Relaxed structures: CoCuAl4

One point defect at a time was put into CoCuAl4: Co-on-Al antisite; Cu vacancy; Al-on-Cu antisite. The perfect cell has 24 atoms. Its lattice was held, and the atoms relaxed.

A neutral Co-on-Al antisite in CoCuAl4 (P4/mmm), 24-atom cell, relaxed in PBEsol (VASP):
24
Lattice="4.1274 -4.1274 5.3588 -4.1274 -4.1274 -5.3588 4.1274 4.1274 -5.3588" pbc="T T T"
Al 2.064 0 -6.989
Al -0.133 -2.079 -6.775
Cu 0.088 -4.127 -5.357
Cu 4.039 -4.127 -5.357
Cu 0.058 0 -5.329
Cu 4.069 0 -5.329
Co -2.064 -4.127 -4.109
Al -0.546 -2.186 -3.953
Al 4.673 -2.186 -3.953
Al 4.673 2.186 -3.953
Al 2.064 -4.127 -3.921
Al 2.064 0 -3.892
Co 4.144 0 -2.714
Co 0.052 -4.127 -2.615
Co 4.076 -4.127 -2.615
Al 0.133 -6.206 -1.416
Al 0.133 -2.049 -1.416
Al 3.995 -2.049 -1.416
Al 6.191 0 -1.394
Al 2.064 -4.127 -1.344
Al 2.064 0 -1.239
Al 2.064 -4.127 1.371
Al 3.582 -1.941 1.406
Co 4.11 -4.127 2.645

A neutral Cu vacancy in CoCuAl4 (P4/mmm), 24-atom cell, relaxed in PBEsol (VASP):
{"group": "I4/mmm", "cell": {"a": 8.255, "c": 10.718}, "sites": [["Al", "16n", 0, 0.2407, 0.1259], ["Al", "16n", 0, 0.2527, 0.3691], ["Co", "4d", 0, 0.5, 0.25], ["Co", "4e", 0, 0, 0.2573], ["Cu", "2b", 0, 0, 0.5], ["Cu", "4c", 0, 0.5, 0]]}

A neutral Al-on-Cu antisite in CoCuAl4 (P4/mmm), 24-atom cell, relaxed in PBEsol (VASP):
{"group": "I4/mmm", "cell": {"a": 8.255, "c": 10.718}, "sites": [["Al", "2a", 0, 0, 0], ["Al", "16n", 0, 0.2477, 0.3706], ["Al", "16n", 0, 0.2573, 0.1312], ["Co", "4d", 0, 0.5, 0.25], ["Co", "4e", 0, 0, 0.241], ["Cu", "2b", 0, 0, 0.5], ["Cu", "4c", 0, 0.5, 0]]}
